Relaxed structures from a DFT study of Rh on Al's site in Al2O3 (R-3c); neutral

They can include metastable forms, forms that only their symmetry keeps from distorting, and reference structures, such as a clean host or a free molecule. Many lattices were held, and may come from another functional.

A supercell with the defect (31 Al, 48 O and 1 Rh atoms), relaxed in r2SCAN:
80
Lattice="-4.7539 -8.2341 0 -9.5079 0 0 -4.7539 -2.7447 -8.6536" pbc="T T T"
Al -14.262 -8.234 -8.416
Al -9.516 -8.215 -8.424
Al -11.865 -4.119 -8.424
Al -7.143 -4.132 -8.424
O -13.365 -9.599 -7.573
O -8.524 -9.507 -7.608
O -15.893 -8.327 -7.573
O -11.156 -8.348 -7.57
O -13.529 -6.773 -7.574
O -8.777 -6.739 -7.577
O -10.958 -5.497 -7.577
O -6.208 -5.486 -7.57
O -13.48 -4.333 -7.607
O -8.79 -4.229 -7.576
O -11.162 -2.63 -7.57
O -6.521 -2.626 -7.608
Al -11.881 -6.864 -6.733
Al -7.131 -6.857 -6.733
Al -9.512 -2.747 -6.733
Rh -4.754 -2.745 -6.66
Al -16.622 -9.585 -6.264
Al -11.912 -9.601 -6.264
Al -14.253 -5.515 -6.264
Al -9.508 -5.489 -6.255
O -14.984 -9.716 -5.407
O -12.619 -8.119 -5.407
O -7.86 -8.121 -5.406
O -15.184 -6.868 -5.407
O -10.429 -6.856 -5.407
O -12.61 -5.603 -5.406
O -7.864 -5.605 -5.408
O -10.232 -4.009 -5.408
O -8.054 -2.746 -5.406
O -10.297 -9.671 -5.34
O -5.493 -4.082 -5.34
O -12.735 -2.716 -5.339
Al -14.262 -8.234 -4.563
Al -9.499 -8.206 -4.552
Al -11.865 -4.139 -4.552
Al -7.16 -4.123 -4.552
Al -11.889 -6.867 -4.088
Al -7.125 -6.862 -4.088
Al -9.511 -2.739 -4.088
Al -4.754 -2.744 -4.044
O -10.967 -8.228 -3.236
O -6.209 -8.233 -3.244
O -13.534 -6.973 -3.243
O -8.778 -6.967 -3.248
O -11.154 -5.38 -3.248
O -6.408 -5.382 -3.236
O -8.592 -4.118 -3.248
O -3.828 -4.117 -3.236
O -11.15 -2.856 -3.235
O -6.406 -2.86 -3.236
O -8.782 -1.259 -3.244
O -4.028 -1.255 -3.237
Al -9.508 -5.489 -2.404
Al -4.75 -5.493 -2.404
Al -7.137 -1.375 -2.404
Al -2.376 -1.366 -2.404
Al -14.262 -8.234 -1.913
Al -9.514 -8.234 -1.922
Al -11.883 -4.112 -1.922
Al -7.129 -4.121 -1.922
O -12.613 -8.349 -1.077
O -7.87 -8.346 -1.1
O -5.481 -6.75 -1.078
O -10.238 -6.749 -1.087
O -12.8 -5.48 -1.1
O -8.053 -5.491 -1.087
O -10.234 -4.23 -1.087
O -5.481 -4.229 -1.082
O -7.855 -2.643 -1.1
O -3.108 -2.633 -1.082
O -10.431 -1.371 -1.077
O -5.675 -1.374 -1.082
Al -11.884 -6.852 -0.253
Al -7.141 -6.865 -0.254
Al -9.501 -2.752 -0.253
Al -4.754 -2.745 -0.238

A supercell with the defect (63 Al, 96 O and 1 Rh atoms), relaxed in r2SCAN:
160
Lattice="9.5079 -5.4894 -4.3268 0 10.9788 -4.3268 9.5079 5.4894 4.3268" pbc="T T T"
Rh 9.508 5.489 -6.659
Al 9.516 2.72 -6.264
Al 7.105 6.867 -6.264
Al 11.902 6.881 -6.264
O 8.585 1.364 -5.41
O 11.161 2.633 -5.407
O 6.208 5.486 -5.407
O 13.542 6.753 -5.41
O 11.155 8.349 -5.407
O 6.397 8.351 -5.41
O 8.77 4.154 -5.336
O 11.034 5.518 -5.336
O 8.72 6.796 -5.336
Al 9.509 0.004 -4.568
Al 4.756 8.231 -4.568
Al 14.258 8.234 -4.568
Al 7.101 4.109 -4.547
Al 11.906 4.095 -4.547
Al 9.516 8.264 -4.547
Al 9.497 -2.724 -4.099
Al 7.13 1.369 -4.086
Al 11.884 1.368 -4.09
Al 4.75 5.493 -4.09
Al 14.265 5.49 -4.086
Al 2.4 9.605 -4.099
Al 7.128 9.609 -4.086
Al 11.889 9.608 -4.09
Al 16.626 9.587 -4.099
Al 9.508 5.489 -4.037
O 10.494 -4.016 -3.282
O 10.235 -1.247 -3.25
O 3.31 8.228 -3.25
O 0.782 9.388 -3.282
O 14.978 9.487 -3.25
O 17.247 11.096 -3.282
O 7.857 -2.857 -3.242
O 5.482 -1.258 -3.247
O 8.05 0 -3.245
O 12.805 0.001 -3.248
O 5.481 1.262 -3.245
O 10.234 1.267 -3.247
O 7.851 2.851 -3.234
O 12.614 2.851 -3.243
O 5.67 4.119 -3.243
O 10.434 4.115 -3.228
O 15.182 4.116 -3.245
O 3.106 5.378 -3.248
O 7.855 5.374 -3.228
O 12.621 5.374 -3.234
O 5.488 6.971 -3.247
O 10.235 6.978 -3.228
O 14.99 6.971 -3.245
O 8.051 8.243 -3.234
O 12.801 8.23 -3.247
O 17.561 8.233 -3.242
O 5.483 9.496 -3.245
O 10.24 9.498 -3.243
O 3.105 11.092 -3.242
O 7.86 11.09 -3.245
O 12.612 11.089 -3.248
Al 7.13 -1.371 -2.403
Al 11.883 -1.368 -2.409
Al 4.752 2.745 -2.404
Al 9.505 2.743 -2.398
Al 14.263 2.743 -2.404
Al 2.381 6.861 -2.409
Al 7.131 6.865 -2.398
Al 11.888 6.86 -2.398
Al 16.638 6.86 -2.403
Al 4.755 10.979 -2.403
Al 9.508 10.98 -2.404
Al 14.259 10.975 -2.409
Al 4.755 0 -1.926
Al 9.507 0.004 -1.926
Al 14.256 0 -1.93
Al 2.38 4.122 -1.93
Al 7.131 4.118 -1.912
Al 11.884 4.117 -1.912
Al 16.638 4.118 -1.926
Al 4.757 8.233 -1.926
Al 9.508 8.234 -1.912
Al 14.259 8.232 -1.926
Al 11.888 12.346 -1.93
Al 7.13 12.35 -1.926
O 3.837 -1.373 -1.084
O 8.587 -1.364 -1.078
O 13.338 -1.371 -1.082
O 1.651 -0.113 -1.077
O 6.402 -0.109 -1.082
O 11.156 -0.109 -1.085
O 15.897 -0.113 -1.102
O 4.029 1.484 -1.085
O 8.779 1.485 -1.081
O 13.53 1.485 -1.088
O 18.288 1.486 -1.077
O 6.211 2.745 -1.08
O 10.963 2.744 -1.078
O 15.716 2.747 -1.085
O 1.461 2.757 -1.102
O 4.029 4.009 -1.088
O 8.78 4.006 -1.076
O 13.533 4.006 -1.08
O 18.286 4.01 -1.084
O 1.651 5.602 -1.082
O 6.403 5.602 -1.078
O 11.156 5.6 -1.076
O 15.909 5.599 -1.082
O 3.835 6.861 -1.085
O 8.587 6.862 -1.076
O 13.34 6.861 -1.081
O 6.404 8.123 -1.081
O 11.158 8.122 -1.078
O 15.903 8.118 -1.078
O 4.033 9.713 -1.078
O 8.779 9.717 -1.08
O 13.532 9.716 -1.085
O 6.212 10.978 -1.082
O 10.965 10.975 -1.088
O 8.779 12.237 -1.085
O 13.534 12.237 -1.082
O 6.4 13.831 -1.084
O 11.165 13.824 -1.102
O 8.585 15.095 -1.077
Al 2.381 1.384 -0.255
Al 16.626 1.37 -0.255
Al 9.516 13.714 -0.255
Al 7.132 1.371 -0.24
Al 11.884 1.372 -0.243
Al 4.754 5.49 -0.243
Al 9.508 5.489 -0.23
Al 14.262 5.491 -0.24
Al 7.129 9.606 -0.24
Al 11.885 9.606 -0.243
Al 4.762 2.748 0.238
Al 9.508 2.744 0.243
Al 14.254 2.75 0.238
Al 7.13 6.862 0.243
Al 11.885 6.862 0.243
Al 9.507 10.969 0.238
O 5.677 1.371 1.08
O 10.427 1.369 1.077
O 15.155 1.385 1.081
O 7.859 2.635 1.083
O 12.61 2.634 1.075
O 3.13 2.651 1.081
O 5.484 4.23 1.075
O 10.233 4.228 1.085
O 8.053 5.492 1.085
O 12.804 5.488 1.083
O 10.237 6.748 1.085
O 5.48 6.754 1.077
O 7.86 8.345 1.083
O 12.617 8.346 1.077
O 10.429 9.604 1.075
O 7.857 10.866 1.08
O 10.239 12.432 1.081
Al 7.128 4.121 1.92
Al 11.882 4.113 1.92
Al 9.513 8.234 1.92
Al 9.508 5.489 2.416

A supercell with the defect (31 Al, 48 O and 1 Rh atoms), relaxed in HSE06:
80
Lattice="-4.7509 -8.2288 0 -9.5018 0 0 -4.7509 -2.7429 -8.6486" pbc="T T T"
Al -14.253 -8.229 -8.409
Al -9.509 -8.212 -8.416
Al -11.86 -4.117 -8.417
Al -7.138 -4.128 -8.416
O -13.354 -9.594 -7.568
O -8.525 -9.512 -7.602
O -15.884 -8.323 -7.569
O -11.149 -8.342 -7.565
O -13.52 -6.767 -7.569
O -8.772 -6.735 -7.571
O -10.951 -5.493 -7.572
O -6.204 -5.483 -7.566
O -13.477 -4.32 -7.601
O -8.784 -4.227 -7.571
O -11.154 -2.629 -7.566
O -6.504 -2.625 -7.602
Al -11.874 -6.859 -6.73
Al -7.127 -6.853 -6.73
Al -9.506 -2.745 -6.73
Rh -4.751 -2.744 -6.65
Al -16.611 -9.58 -6.26
Al -11.904 -9.595 -6.26
Al -14.244 -5.512 -6.26
Al -9.502 -5.486 -6.25
O -14.974 -9.711 -5.404
O -12.611 -8.114 -5.404
O -7.855 -8.116 -5.403
O -15.174 -6.864 -5.404
O -10.423 -6.852 -5.404
O -12.602 -5.599 -5.403
O -7.858 -5.601 -5.404
O -10.226 -4.007 -5.405
O -8.049 -2.745 -5.403
O -10.284 -9.67 -5.344
O -5.488 -4.072 -5.344
O -12.734 -2.717 -5.343
Al -14.253 -8.229 -4.561
Al -9.494 -8.203 -4.551
Al -11.859 -4.135 -4.551
Al -7.153 -4.12 -4.551
Al -11.881 -6.862 -4.085
Al -7.121 -6.858 -4.085
Al -9.505 -2.737 -4.085
Al -4.751 -2.743 -4.036
O -10.959 -8.224 -3.235
O -6.205 -8.228 -3.242
O -13.525 -6.969 -3.242
O -8.773 -6.964 -3.246
O -11.147 -5.376 -3.246
O -6.403 -5.378 -3.235
O -8.586 -4.115 -3.246
O -3.826 -4.115 -3.234
O -11.144 -2.854 -3.234
O -6.401 -2.858 -3.234
O -8.776 -1.258 -3.242
O -4.025 -1.255 -3.234
Al -9.502 -5.486 -2.403
Al -4.747 -5.49 -2.403
Al -7.132 -1.373 -2.403
Al -2.374 -1.366 -2.403
Al -14.253 -8.229 -1.912
Al -9.507 -8.228 -1.919
Al -11.875 -4.11 -1.919
Al -7.124 -4.119 -1.919
O -12.605 -8.344 -1.078
O -7.865 -8.341 -1.098
O -10.232 -6.745 -1.086
O -5.477 -6.746 -1.079
O -12.792 -5.477 -1.098
O -8.048 -5.489 -1.085
O -10.226 -4.227 -1.085
O -5.477 -4.226 -1.081
O -7.85 -2.641 -1.098
O -3.105 -2.632 -1.081
O -10.424 -1.371 -1.078
O -5.671 -1.373 -1.081
Al -7.134 -6.862 -0.253
Al -11.877 -6.849 -0.253
Al -9.495 -2.748 -0.253
Al -4.751 -2.743 -0.238

A supercell with the defect (31 Al, 48 O and 1 Rh atoms), relaxed in PBEsol:
80
Lattice="-4.7727 -8.2666 0 -9.5455 0 0 -4.7727 -2.7555 -8.6721" pbc="T T T"
Al -14.319 -8.267 -8.431
Al -9.554 -8.251 -8.436
Al -11.915 -4.134 -8.437
Al -7.169 -4.147 -8.436
O -13.412 -9.639 -7.59
O -8.563 -9.556 -7.618
O -15.96 -8.364 -7.591
O -11.201 -8.381 -7.587
O -13.584 -6.794 -7.592
O -8.813 -6.765 -7.592
O -11 -5.518 -7.593
O -6.231 -5.509 -7.587
O -13.54 -4.34 -7.617
O -8.824 -4.247 -7.592
O -11.205 -2.639 -7.587
O -6.533 -2.636 -7.619
Al -11.929 -6.891 -6.75
Al -7.159 -6.885 -6.75
Al -9.549 -2.757 -6.75
Rh -4.772 -2.756 -6.666
Al -16.692 -9.626 -6.276
Al -11.954 -9.641 -6.276
Al -14.31 -5.532 -6.276
Al -9.546 -5.511 -6.266
O -15.044 -9.757 -5.42
O -10.332 -9.714 -5.355
O -12.667 -8.151 -5.42
O -7.889 -8.152 -5.418
O -15.245 -6.894 -5.42
O -10.472 -6.883 -5.419
O -12.66 -5.628 -5.418
O -7.893 -5.629 -5.419
O -5.513 -4.09 -5.355
O -10.272 -4.024 -5.42
O -8.088 -2.757 -5.417
O -12.793 -2.729 -5.354
Al -14.319 -8.267 -4.577
Al -9.535 -8.239 -4.566
Al -11.913 -4.157 -4.565
Al -7.189 -4.138 -4.565
Al -11.936 -6.895 -4.095
Al -7.152 -6.889 -4.095
Al -4.773 -2.755 -4.052
Al -9.549 -2.749 -4.095
O -6.232 -8.266 -3.251
O -13.588 -7.003 -3.25
O -8.813 -6.997 -3.254
O -11.2 -5.401 -3.254
O -8.625 -4.133 -3.255
O -8.818 -1.262 -3.251
O -11.007 -8.262 -3.245
O -6.433 -5.4 -3.245
O -3.842 -4.134 -3.244
O -11.197 -2.869 -3.244
O -6.432 -2.873 -3.243
O -4.044 -1.259 -3.244
Al -9.546 -5.511 -2.412
Al -4.769 -5.515 -2.411
Al -7.164 -1.38 -2.412
Al -2.385 -1.373 -2.411
Al -14.319 -8.267 -1.915
Al -9.55 -8.267 -1.922
Al -11.93 -4.13 -1.922
Al -7.157 -4.137 -1.922
O -12.661 -8.384 -1.08
O -7.898 -8.381 -1.099
O -10.277 -6.775 -1.09
O -5.502 -6.775 -1.081
O -12.854 -5.504 -1.098
O -8.087 -5.513 -1.089
O -10.273 -4.249 -1.089
O -5.501 -4.247 -1.084
O -7.886 -2.651 -1.1
O -3.119 -2.643 -1.085
O -10.474 -1.377 -1.081
O -5.699 -1.38 -1.084
Al -11.931 -6.882 -0.256
Al -7.166 -6.891 -0.256
Al -9.54 -2.761 -0.256
Al -4.773 -2.756 -0.242
